Relaxed structures: Rh8LiSn15

A second Li atom was put on Sn sites at different distances from the first, in Li-doped RhSn2. All runs used one cell of 24 atoms, in which the atoms and the lattice relaxed.

Rh8LiSn15 (Imm2), relaxed in r2SCAN:
{"group": "Imm2", "cell": {"a": 9.157, "b": 11.346, "c": 9.028}, "sites": [["Li", "2b", 0, 0.5, 0.1826], ["Rh", "8e", 0.2376, 0.1284, 0.756], ["Rh", "8e", 0.2477, 0.1243, 0.2446], ["Sn", "2a", 0, 0, 0.1654], ["Sn", "2a", 0, 0, 0.8444], ["Sn", "2b", 0, 0.5, 0.8284], ["Sn", "4c", 0.1633, 0.5, 0.4928], ["Sn", "4c", 0.1662, 0, 0.5046], ["Sn", "4d", 0, 0.2516, 0.6561], ["Sn", "4d", 0, 0.259, 0.3295], ["Sn", "8e", 0.1603, 0.2597, 0.0027]]}

Rh8LiSn15 (Imm2), relaxed in PBEsol:
{"group": "Imm2", "cell": {"a": 9.117, "b": 11.236, "c": 8.987}, "sites": [["Li", "2b", 0, 0.5, 0.18], ["Rh", "8e", 0.2385, 0.1278, 0.7548], ["Rh", "8e", 0.248, 0.1244, 0.2452], ["Sn", "2a", 0, 0, 0.1647], ["Sn", "2a", 0, 0, 0.8437], ["Sn", "2b", 0, 0.5, 0.836], ["Sn", "4c", 0.1626, 0.5, 0.4936], ["Sn", "4c", 0.1651, 0, 0.5037], ["Sn", "4d", 0, 0.2524, 0.6564], ["Sn", "4d", 0, 0.2591, 0.3298], ["Sn", "8e", 0.1603, 0.2582, 0.0021]]}

Rh4LiSn7 (C2/m), close pair, relaxed in r2SCAN:
{"group": "C2/m", "cell": {"a": 14.405, "b": 9.25, "c": 8.896, "beta": 128.09}, "sites": [["Li", "4i", 0.1228, 0, 0.1885], ["Rh", "4g", 0, 0.2767, 0], ["Rh", "4h", 0, 0.2556, 0.5], ["Rh", "8j", 0.2453, 0.2383, 0.7559], ["Sn", "4i", 0.1221, 0, 0.5358], ["Sn", "4i", 0.1307, 0.5, 0.0303], ["Sn", "4i", 0.1338, 0.5, 0.7094], ["Sn", "8j", 0.1141, 0.1613, 0.8761], ["Sn", "8j", 0.1326, 0.3368, 0.3807]]}

Rh4LiSn7 (C2/m), close pair, relaxed in PBEsol:
{"group": "C2/m", "cell": {"a": 14.286, "b": 9.197, "c": 8.864, "beta": 128.22}, "sites": [["Li", "4i", 0.1223, 0, 0.1887], ["Rh", "4g", 0, 0.2739, 0], ["Rh", "4h", 0, 0.2548, 0.5], ["Rh", "8j", 0.246, 0.2393, 0.7551], ["Sn", "4i", 0.1222, 0, 0.5315], ["Sn", "4i", 0.1302, 0.5, 0.031], ["Sn", "4i", 0.1338, 0.5, 0.7103], ["Sn", "8j", 0.116, 0.161, 0.8764], ["Sn", "8j", 0.1315, 0.3371, 0.3798]]}

Rh4LiSn7 (P1), middle pair, relaxed in r2SCAN:
24
Lattice="6.4031 -0.0003 -5.6982 0.0128 6.3971 -5.6836 6.3775 -0.0001 5.6691" pbc="T T T"
Rh 6.413 6.289 -9.961
Sn 5.355 4.267 -8.444
Sn 10.637 5.263 -5.789
Li 7.539 4.374 -5.677
Sn 5.323 2.154 -5.563
Sn 4.412 5.28 -5.587
Rh 3.081 3.15 -4.296
Rh 9.719 3.149 -4.258
Sn 7.477 2.154 -2.992
Sn 8.388 5.28 -2.968
Sn 4.172 1.019 -2.866
Li 5.261 4.374 -2.877
Sn 2.162 5.263 -2.765
Sn 1.009 2.228 -2.742
Rh 6.372 0.094 -1.493
Rh 3.198 3.097 -1.428
Rh 9.589 3.14 -1.443
Sn 5.387 2.228 -0.114
Sn 7.445 4.267 -0.111
Sn 2.224 1.019 0.01
Sn 8.533 0.976 -0.05
Rh 6.387 0.226 1.406
Sn 4.241 0.976 2.863
Rh 6.402 0.094 4.305

Rh4LiSn7 (P1), middle pair, relaxed in PBEsol:
24
Lattice="6.3695 0.0005 -5.6327 0.0099 6.3745 -5.6223 6.3507 0.0001 5.6115" pbc="T T T"
Rh 6.375 6.274 -9.849
Sn 5.329 4.244 -8.36
Sn 8.519 5.254 -8.366
Sn 10.585 5.254 -5.722
Li 7.49 4.345 -5.613
Sn 5.334 2.173 -5.517
Sn 4.366 5.27 -5.522
Rh 3.08 3.143 -4.245
Rh 9.655 3.144 -4.21
Sn 7.401 2.173 -2.937
Sn 8.369 5.27 -2.933
Sn 4.158 1.013 -2.84
Li 5.245 4.345 -2.842
Sn 1.007 2.212 -2.725
Rh 6.339 0.079 -1.462
Rh 3.183 3.088 -1.411
Rh 9.543 3.139 -1.421
Sn 5.358 2.212 -0.097
Sn 7.406 4.244 -0.094
Sn 2.207 1.013 0.019
Sn 8.499 0.978 -0.045
Rh 6.358 0.205 1.395
Sn 4.216 0.978 2.835
Rh 6.377 0.079 4.252

Rh4LiSn7 (Imma), far pair, relaxed in r2SCAN:
{"group": "Imma", "cell": {"a": 9.174, "b": 11.397, "c": 8.936}, "sites": [["Li", "4e", 0, 0.25, 0.1797], ["Rh", "8g", 0.25, 0.1204, 0.25], ["Rh", "8g", 0.25, 0.1257, 0.75], ["Sn", "4e", 0, 0.25, 0.7983], ["Sn", "8f", 0.1577, 0, 0], ["Sn", "8h", 0, 0.0123, 0.3377], ["Sn", "8i", 0.1727, 0.25, 0.4883]]}

Rh4LiSn7 (Imma), far pair, relaxed in PBEsol:
{"group": "Imma", "cell": {"a": 9.128, "b": 11.249, "c": 8.895}, "sites": [["Li", "4e", 0, 0.25, 0.6752], ["Rh", "8g", 0.25, 0.1212, 0.75], ["Rh", "8g", 0.25, 0.1259, 0.25], ["Sn", "4e", 0, 0.25, 0.3178], ["Sn", "8f", 0.1583, 0, 0.5], ["Sn", "8h", 0, 0.0098, 0.8368], ["Sn", "8i", 0.1682, 0.25, 0.9904]]}
